Crystal record: Hf4SnC2As (P-6m2)

The starting structure is a calculated one from the Open Quantum Materials Database.

Our DFT code relaxed the cell in r2SCAN, with our DFT code's soft PAW datasets, plane waves to 500 eV, Gaussian smearing of 0.1 eV. A copy was also relaxed with PBEsol (our DFT code).

Computing times, on virtual CPUs of a shared AMD EPYC server
Method | k-points | One run
r2SCAN (our DFT code) | 12×12×3 | 90 s on 1 CPU
PBEsol (our DFT code) | 12×12×3 | 53 s on 1 CPU
rSCAN (GPAW) | 12×12×3 | not given
r2SCAN-L (VASP) | 12×12×3 | not given
HSE06 (our DFT code) | 10×10×3 | 56 s on 8 CPUs
One run is the wall time to compute the 8-atom cell from scratch, at fixed geometry with those k-points, plus any analysis of its bands, orbitals and charges, which differs between methods.

The formation energy's elemental references include diamond-cubic C. The resistivity is only the part that phonons cause in a perfect, ordered crystal, by the Boltzmann equation with harmonic phonons and no thermal expansion. In tests, half of 74 compounds measured 1.1 to 2 times r2SCAN's value, or 1.2 to 2.1 times PBEsol's, in part from their defects. A quarter measured more, carbides often several times as much, and a few about a third less than was computed. Spin-orbit coupling is left out, and can matter with Hf: in tests with Ta, W, Re, Ir and Pt, leaving it out put the resistivity 4 to 36% low. The mean over directions is the inverse of the mean conductivity, and is near a polycrystal's value.

{"space_group": "P-6m2 (No. 187)", "abc_angstrom": [3.386, 3.386, 13.372], "angles": [90, 90, 120], "sites": [["C", "2h", 0.3333, 0.6667, 0.2672], ["As", "1b", 0, 0, 0.5], ["Sn", "1e", 0.6667, 0.3333, 0], ["Hf", "2i", 0.6667, 0.3333, 0.3596], ["Hf", "2g", 0, 0, 0.1769]]}

Method | Formation energy (eV/atom) | Volume per atom (Å³) | Resistivity from phonons at 300 K (mean over directions), in μΩ cm | Bulk modulus (GPa)
r2SCAN | −1.003 | 16.59 | 18.6 | n/a
PBEsol | −0.952 | 16.22 | 17.5 | 163

It has no band gap in r2SCAN, and the states at the Fermi level are mainly Hf d. It has none in HSE06 either.

At 0 K, r2SCAN finds no imaginary vibration in a supercell of 256 atoms.